Crystal record: Cd3Fe2As3P7 (R3m)

The starting structure is that of Cu2Cd3P10 (R3m), with Cu replaced by Fe, and the P on one of its sites replaced by As.

VASP relaxed the atoms and the lattice in PBE, with PBE PAW potentials (P, Fe_pv, As, Cd), a 520 eV cutoff, Gaussian smearing of 0.1 eV and 4×4×4 k-points along the computed cell's own vectors. The spins are collinear and spin–orbit coupling is left out, so no moment has an orbital part. An atom's moment is the part within a sphere round it, so the atoms' moments needn't add up to the cell's. In a test, such moments on V to Ni lay typically 0.2 to 0.4 μB from measured ordered moments. In a test, a search of spin orders like the one below ended with antiparallel spins for three in four known antiferromagnets, and with parallel ones for seven in eight ferromagnets.

Computing times, on virtual CPUs of a shared server
Method | k-points | Work | Runs | Total CPU time
PBE (VASP) | 4×4×4 | 1 cell of 15 atoms, relaxed | 5 | 62 min
A total includes any relaxation, mostly from another method's geometry, and further runs for band edges, spin states, other properties or references, whose cells and meshes can differ.

The PBE formation energy is against the pure elements, each relaxed by the same method, and has no fitted corrections. In a test on known compounds, such values lay typically 0.05 eV per atom from measured enthalpies, and over 0.18 in one case of ten.

The crystal is trigonal (R3m). Its 15-atom cell in fractional coordinates:
a, b, c = 7.641, 7.641, 7.641 Å; α, β, γ = 60.09°, 60.09°, 60.09°
P 0.0202 0.4981 0.4981
P 0.4981 0.4981 0.0202
P 0.4981 0.0202 0.4981
P 0.5199 0.9914 0.9914
P 0.9914 0.5199 0.9914
P 0.9914 0.9914 0.5199
P 0.874 0.874 0.874
Fe 0.9949 0.9949 0.9949
Fe 0.3882 0.3882 0.3882
As 0.8753 0.8753 0.3757
As 0.8753 0.3757 0.8753
As 0.3757 0.8753 0.8753
Cd 0.4042 0.4042 0.7892
Cd 0.7892 0.4042 0.4042
Cd 0.4042 0.7892 0.4042

Spin moments in μB, in the same order of atoms:
PBE: 0.01 0.01 0.01 0.02 0.02 0.02 0.00 2.40 2.67 0.02 0.02 0.02 0.01 0.01 0.01

Property | Method and value
Net spin moment of the 15-atom cell | PBE gives 5.86 μB
Formation energy | PBE gives 0.052 eV/atom
Volume | PBE gives 21.07 Å³ per atom

In PBE the state given has parallel spins, and no gap or one of under 0.1 eV. Its spins started with sizes of 3 μB on Fe. The crystal was first relaxed from a start with parallel spins, and one other pattern of signs was then tried at that geometry. The first state is the one given. The other had antiparallel spins that don't cancel, with a net moment of 0.23 μB for this cell, and lay 7 meV per atom of Fe above it. So small a difference leaves the true order open. The relaxation kept the symmetry of the atoms and their starting spins. Any distortions of under 0.02 Å were then averaged out.

As the formation energy is positive, the crystal is unstable against its elements in this method.